Relaxed structures from a DFT study of InGaZnO4 (R3m) with Ge on 6.25% of the Zn sites (7.7×10²⁰ cm⁻³); crystal with Ga and Zn in separate layers, periodic array of neutral dopants, at the undoped r2SCAN lattice

They can include metastable forms, forms that only their symmetry keeps from distorting, and reference structures, such as a clean host or a free molecule. Many lattices were held, and may come from another functional.

A doped cell (16 Ga, 1 Ge, 16 In, 64 O and 15 Zn atoms), relaxed in r2SCAN on the undoped crystal's lattice:
112
Lattice="-6.6213 3.8228 8.5883 6.6213 3.8228 8.5883 0 7.6456 -8.5883" pbc="T T T"
O 0 7.66 -6.058
O 0 3.852 -4.092
O -1.63 6.675 -4.092
O 1.63 6.675 -4.092
O -3.282 9.568 -4.12
O 0 9.607 -4.131
O 3.282 9.568 -4.12
In 0 7.685 -3.083
O -1.642 8.589 -1.98
O 1.642 8.589 -1.98
O 0 5.734 -1.853
Ge 0 5.734 -0.049
Zn -1.694 8.617 -0.021
Zn 1.694 8.617 -0.021
Zn -3.321 11.462 -0.003
Zn 0 11.469 0.02
Zn 3.321 11.462 -0.003
O -1.5 4.868 0.444
O 1.5 4.868 0.444
O 0 7.466 0.444
O 0 1.897 0.541
O -3.324 7.653 0.541
O 3.324 7.653 0.541
O -4.975 10.507 0.554
O -1.659 10.504 0.552
O 1.659 10.504 0.552
O 4.975 10.507 0.554
O -1.655 2.919 2.42
O 1.655 2.919 2.42
O -3.266 5.709 2.42
O 3.266 5.709 2.42
O -1.611 8.575 2.42
O 1.611 8.575 2.42
Ga 0 1.928 2.511
O 0 5.734 2.457
Ga -3.297 7.637 2.511
Ga 3.297 7.637 2.511
O -4.953 8.594 2.53
O 4.953 8.594 2.53
Ga -4.972 10.509 2.521
Ga -1.654 10.507 2.524
Ga 1.654 10.507 2.524
Ga 4.972 10.509 2.521
O -3.316 11.465 2.515
O 0 11.465 2.502
O 3.316 11.465 2.515
Ga -1.644 4.785 2.623
Ga 1.644 4.785 2.623
Ga 0 7.633 2.623
O -4.942 4.798 4.468
O -1.636 4.79 4.526
O 1.636 4.79 4.526
O 4.942 4.798 4.468
O -3.268 7.621 4.457
O 0 7.623 4.526
O 3.268 7.621 4.457
O -1.66 10.482 4.468
O 1.66 10.482 4.468
O 0 13.38 4.469
In -4.932 8.582 5.505
In 4.932 8.582 5.505
In -3.312 11.468 5.535
In 0 11.465 5.534
In 3.312 11.468 5.535
In -1.656 2.869 5.59
In 1.656 2.869 5.59
In -3.309 5.733 5.59
In 3.309 5.733 5.59
In -1.653 8.601 5.59
In 1.653 8.601 5.59
In 0 5.734 5.656
O -3.321 3.817 6.62
O 0 3.809 6.646
O 3.321 3.817 6.62
O -4.97 6.708 6.608
O -1.668 6.697 6.646
O 1.668 6.697 6.646
O 4.97 6.708 6.608
O -3.328 9.552 6.608
O 0 9.57 6.62
O 3.328 9.552 6.608
O -1.66 12.421 6.587
O 1.66 12.421 6.587
Zn -4.972 6.648 8.567
Zn 4.972 6.648 8.567
Zn -1.655 6.69 8.609
Zn 1.655 6.69 8.609
Zn -3.278 9.583 8.567
Zn 0 9.569 8.586
Zn 3.278 9.583 8.567
Zn -1.641 12.433 8.554
Zn 1.641 12.433 8.554
Zn 0 15.274 8.554
O -3.32 5.735 9.14
O 0 5.734 9.146
O 3.32 5.735 9.14
O -1.661 8.609 9.14
O 1.661 8.609 9.14
O 0 11.479 9.142
Ga -3.315 5.738 11.112
Ga 0 5.734 11.113
Ga 3.315 5.738 11.112
O -1.658 6.692 11.09
O 1.658 6.692 11.09
Ga -1.661 8.603 11.112
Ga 1.661 8.603 11.112
O 0 9.564 11.103
Ga 0 11.476 11.109
In -1.658 6.691 14.122
In 1.658 6.691 14.122
In 0 9.558 14.123
O 0 7.652 15.175
